Crystal record: Bi5Sb3Te12 (Pm)

Bi5Sb3Te12 was derived from Sb2Se3 (Pnma) by replacing 62.5% of the Sb by Bi in an ordered pattern, then replacing Se by Te.

How was it computed?
We optimised the atoms and lattice with plane-wave r2SCAN in VASP, keeping the symmetry. We then ran the hybrid PBE0@PBE (GPAW) on the result.

Computing times, on virtual CPUs of a shared server
Method | k-points | One run
r2SCAN (VASP) | 2×5×2 | not given
r2SCAN (GPAW) | 2×5×2 | 33 min on 8 CPUs
r2SCAN+rVV10 (VASP) | 2×5×2 | not given
PBE0@PBE (GPAW) | 1×3×1 | 89 s on 6 CPUs
One run is the wall time to compute the 20-atom cell from scratch, at fixed geometry with those k-points, plus any analysis of its bands, orbitals and charges, which differs between methods.

A machine-learned potential finds that this structure, once disturbed, distorts and gains at least 24 meV per atom. The PBE0@PBE k-mesh misses a band edge, which was reached by a step of 0.43 eV along the r2SCAN bands. Spin-orbit coupling is left out of the properties listed below, though the crystal holds Bi and Te.

What does the calculation predict?
Band gap (eV): r2SCAN gives 0.72, PBE0@PBE gives 1.58
Formation energy (eV/atom): r2SCAN gives −0.176
Volume per atom (Å³): r2SCAN gives 36.47
Harmonic-mean electron mass (m_e): r2SCAN gives 0.278

In r2SCAN the gap is indirect; the valence edge is mainly Te p; the conduction edge is mainly Bi p, Sb p and Te p. The tight-binding model GFN1-xTB disagrees on the volume per atom, giving 27.98 Å³. The machine-learned potential PET-OMAD-S disagrees on the volume per atom, giving 32.81 Å³.

What is known of its stability?
At 0 K, the machine-learned potential PET-OMAD-S finds no imaginary vibration in a supercell of 80 atoms.

Where are the atoms?
The crystal is monoclinic (Pm). Its primitive cell in extended XYZ format, in Å:
20
Lattice="-0.0131 0 13.7077 0 -4.3341 0 12.2774 0 0.0139" pbc="T T T"
Te 1.734 -3.251 13.011
Te 10.575 -1.084 0.765
Te 7.862 -1.084 7.615
Te 4.421 -3.251 6.135
Te 2.355 -1.084 2.864
Te 9.825 -3.251 10.838
Te 8.592 -3.251 3.998
Te 3.778 -1.084 9.664
Te 0.476 -3.251 8.616
Te 11.678 -1.084 5.129
Te 6.641 -1.084 11.974
Te 5.631 -3.251 1.831
Sb 0.562 -3.251 1.865
Sb 5.61 -3.251 8.693
Sb 10.187 -3.251 6.444
Bi 11.729 -1.084 11.817
Bi 6.667 -1.084 4.982
Bi 4.153 -1.084 0.378
Bi 8.187 -3.251 13.381
Bi 1.98 -1.084 7.217